Relaxed structures: AlP

One point defect at a time was put into AlP: P vacancy; Al vacancy; P interstitial. The perfect cell has 36 atoms. Its lattice was held, and the atoms relaxed.

A neutral P vacancy in AlP (P63mc), 36-atom cell, spin-polarized, relaxed in PBEsol (Quantum ESPRESSO):
{"group": "R3m", "cell": {"a": 11.578, "c": 19.007}, "sites": [["Al", "3a", 0, 0, 0.277], ["Al", "3a", 0, 0, 0.6111], ["Al", "3a", 0, 0, 0.9628], ["Al", "9b", 0.1045, 0.2091, 0.1051], ["Al", "9b", 0.11, 0.22, 0.7806], ["Al", "9b", 0.1108, 0.2215, 0.4441], ["Al", "18c", 0.0003, 0.3349, 0.9437], ["P", "3a", 0, 0, 0.4015], ["P", "3a", 0, 0, 0.7365], ["P", "9b", 0.1083, 0.2167, 0.9077], ["P", "9b", 0.1097, 0.2194, 0.2318], ["P", "9b", 0.1109, 0.2219, 0.5688], ["P", "18c", 0.0023, 0.3339, 0.7359]]}

A neutral Al vacancy in AlP (P63mc), 36-atom cell, spin-polarized, relaxed in PBEsol (Quantum ESPRESSO):
{"group": "R3m", "cell": {"a": 11.578, "c": 19.007}, "sites": [["Al", "3a", 0, 0, 0.2767], ["Al", "3a", 0, 0, 0.6119], ["Al", "9b", 0.1107, 0.2214, 0.7809], ["Al", "9b", 0.1107, 0.2214, 0.1087], ["Al", "9b", 0.1109, 0.2217, 0.4444], ["Al", "18c", 0.0034, 0.3364, 0.611], ["P", "3a", 0, 0, 0.0663], ["P", "3a", 0, 0, 0.4018], ["P", "3a", 0, 0, 0.7366], ["P", "9b", 0.1066, 0.2133, 0.9053], ["P", "9b", 0.1108, 0.2216, 0.5692], ["P", "9b", 0.111, 0.2221, 0.2347], ["P", "18c", 0.0014, 0.3344, 0.4028]]}

A neutral P interstitial in AlP (P63mc), 36-atom cell, spin-polarized, relaxed in PBEsol (Quantum ESPRESSO):
37
Lattice="5.7888 -3.3422 6.3357 0 -6.6843 -6.3357 5.7888 3.3422 -6.3357" pbc="T T T"
P 3.845 -4.404 -10.317
P 7.628 -4.456 -10.205
P 5.692 -1.102 -10.205
P 5.805 -5.534 -7.066
P 9.608 -5.545 -7.102
P 7.634 -2.216 -7.08
P 3.846 -2.142 -7.066
P 5.738 1.157 -7.102
Al 3.881 -4.384 -6.283
Al 7.708 -4.43 -6.259
Al 5.754 -1.046 -6.259
P 5.683 -7.797 -3.979
P 1.826 -1.116 -3.979
P 3.761 -4.453 -3.94
P 7.628 -4.449 -3.888
P 5.698 -1.106 -3.888
P 9.547 -1.112 -3.885
Al 1.849 -5.557 -3.125
Al 5.69 -5.588 -3.136
Al 9.543 -5.568 -3.091
Al 3.742 -2.215 -3.136
Al 7.623 -2.223 -3.091
Al 5.686 1.112 -3.091
P 7.506 -7.707 -1.16
P 2.815 0.419 -1.16
P 5.632 -5.475 -0.766
P 3.811 -2.321 -0.766
P 7.654 -2.205 -0.729
Al 7.622 -4.459 -0.001
Al 5.686 -1.105 -0.001
Al 9.601 -1.081 0.01
Al 5.595 -7.652 0.131
Al 3.748 -4.46 0.086
Al 1.907 -1.265 0.131
Al 7.693 -2.183 3.032
Al 5.713 -5.547 3.202
Al 3.789 -2.215 3.202
